Relaxed structures: K5CuSb2

Biaxial strain was applied to K5CuSb2 in the (0001) plane. Positive strain is tensile. Indices refer to the conventional cell of the ordered crystal (R-3m). The atoms and the rest of the lattice relaxed, so that the only stress is the imposed one.

K5CuSb2 (R-3m), relaxed in r2SCAN+D3(BJ)-ATM (our DFT code):
{"group": "R-3m", "cell": {"a": 5.885, "c": 27.868}, "sites": [["Cu", "3a", 0, 0, 0], ["K", "3b", 0, 0, 0.5], ["K", "6c", 0, 0, 0.2167], ["K", "6c", 0, 0, 0.3637], ["Sb", "6c", 0, 0, 0.0886]]}

K5CuSb2 (R-3m), relaxed in LDA (SIESTA):
{"group": "R-3m", "cell": {"a": 5.754, "c": 27.381}, "sites": [["Cu", "3a", 0, 0, 0], ["K", "3b", 0, 0, 0.5], ["K", "6c", 0, 0, 0.2167], ["K", "6c", 0, 0, 0.364], ["Sb", "6c", 0, 0, 0.0899]]}

K5CuSb2 (R-3m), -2.4% biaxial strain in the (0001) plane, relaxed in PBEsol (our DFT code):
{"group": "R-3m", "cell": {"a": 5.749, "c": 27.988}, "sites": [["Cu", "3a", 0, 0, 0], ["K", "3b", 0, 0, 0.5], ["K", "6c", 0, 0, 0.2168], ["K", "6c", 0, 0, 0.3645], ["Sb", "6c", 0, 0, 0.0882]]}

K5CuSb2 (R-3m), -2.4% biaxial strain in the (0001) plane, relaxed in LDA (SIESTA):
{"group": "R-3m", "cell": {"a": 5.618, "c": 27.533}, "sites": [["Cu", "3a", 0, 0, 0], ["K", "3b", 0, 0, 0.5], ["K", "6c", 0, 0, 0.216], ["K", "6c", 0, 0, 0.3637], ["Sb", "6c", 0, 0, 0.0893]]}

K5CuSb2 (R-3m), -1.2% biaxial strain in the (0001) plane, relaxed in PBEsol (our DFT code):
{"group": "R-3m", "cell": {"a": 5.819, "c": 27.913}, "sites": [["Cu", "3a", 0, 0, 0], ["K", "3b", 0, 0, 0.5], ["K", "6c", 0, 0, 0.217], ["K", "6c", 0, 0, 0.3646], ["Sb", "6c", 0, 0, 0.0884]]}

K5CuSb2 (R-3m), -1.2% biaxial strain in the (0001) plane, relaxed in LDA (SIESTA):
{"group": "R-3m", "cell": {"a": 5.687, "c": 27.451}, "sites": [["Cu", "3a", 0, 0, 0], ["K", "3b", 0, 0, 0.5], ["K", "6c", 0, 0, 0.2164], ["K", "6c", 0, 0, 0.3639], ["Sb", "6c", 0, 0, 0.0896]]}

K5CuSb2 (R-3m), +1.2% biaxial strain in the (0001) plane, relaxed in PBEsol (our DFT code):
{"group": "R-3m", "cell": {"a": 5.961, "c": 27.796}, "sites": [["Cu", "3a", 0, 0, 0], ["K", "3b", 0, 0, 0.5], ["K", "6c", 0, 0, 0.2171], ["K", "6c", 0, 0, 0.3647], ["Sb", "6c", 0, 0, 0.0888]]}

K5CuSb2 (R-3m), +1.2% biaxial strain in the (0001) plane, relaxed in LDA (SIESTA):
{"group": "R-3m", "cell": {"a": 5.825, "c": 27.327}, "sites": [["Cu", "3a", 0, 0, 0], ["K", "3b", 0, 0, 0.5], ["K", "6c", 0, 0, 0.217], ["K", "6c", 0, 0, 0.3642], ["Sb", "6c", 0, 0, 0.0901]]}

K5CuSb2 (R-3m), +2.4% biaxial strain in the (0001) plane, relaxed in PBEsol (our DFT code):
{"group": "R-3m", "cell": {"a": 6.031, "c": 27.751}, "sites": [["Cu", "3a", 0, 0, 0], ["K", "3b", 0, 0, 0.5], ["K", "6c", 0, 0, 0.217], ["K", "6c", 0, 0, 0.3647], ["Sb", "6c", 0, 0, 0.089]]}

K5CuSb2 (R-3m), +2.4% biaxial strain in the (0001) plane, relaxed in r2SCAN+D3(BJ)-ATM (our DFT code):
{"group": "R-3m", "cell": {"a": 6.026, "c": 27.769}, "sites": [["Cu", "3a", 0, 0, 0], ["K", "3b", 0, 0, 0.5], ["K", "6c", 0, 0, 0.2169], ["K", "6c", 0, 0, 0.3639], ["Sb", "6c", 0, 0, 0.089]]}

K5CuSb2 (R-3m), +2.4% biaxial strain in the (0001) plane, relaxed in LDA (SIESTA):
{"group": "R-3m", "cell": {"a": 5.894, "c": 27.274}, "sites": [["Cu", "3a", 0, 0, 0], ["K", "3b", 0, 0, 0.5], ["K", "6c", 0, 0, 0.2171], ["K", "6c", 0, 0, 0.3643], ["Sb", "6c", 0, 0, 0.0903]]}

K5CuSb2 (R-3m), +2.4% biaxial strain in the (0001) plane, other dimensions held, relaxed in PBEsol (our DFT code):
{"group": "R-3m", "cell": {"a": 6.031, "c": 27.849}, "sites": [["Cu", "3a", 0, 0, 0], ["K", "3b", 0, 0, 0.5], ["K", "6c", 0, 0, 0.217], ["K", "6c", 0, 0, 0.3649], ["Sb", "6c", 0, 0, 0.0887]]}

K5CuSb2 (R-3m), +2.4% biaxial strain in the (0001) plane, other dimensions held, relaxed in LDA (SIESTA):
{"group": "R-3m", "cell": {"a": 5.894, "c": 27.376}, "sites": [["Cu", "3a", 0, 0, 0], ["K", "3b", 0, 0, 0.5], ["K", "6c", 0, 0, 0.2169], ["K", "6c", 0, 0, 0.3644], ["Sb", "6c", 0, 0, 0.0901]]}
